Relaxed structures: MnZnO2

In MnZnO2, every Mn atom was replaced by Co, Ni or Cu. Each began in the structure of MnZnO2, and the atoms and the lattice relaxed within its symmetry.

CoZnO2 (P1), held on the lattice of MnZnO2, spin-polarized, relaxed in PBE:
16
Lattice="2.6657 -0.0024 -5.1519 6.0171 -1.5893 0.0309 -0.0409 -6.5058 -0.0251" pbc="T T T"
O 5.996 -4.863 -4.367
O 6.017 -1.61 -4.354
O 2.757 -4.877 -4.008
O 2.777 -1.625 -3.996
Co 1.773 -3.259 -3.445
Co 1.793 -0.006 -3.432
Co 4.517 -4.858 -3.013
Co 4.538 -1.605 -3.001
O 4.636 -6.488 -1.85
O 4.656 -3.235 -1.838
O 1.435 -6.503 -1.448
O 1.455 -3.25 -1.436
Zn 6.415 -6.462 -0.861
Zn 6.435 -3.21 -0.848
Zn 3.187 -6.484 -0.422
Zn 3.208 -3.231 -0.41
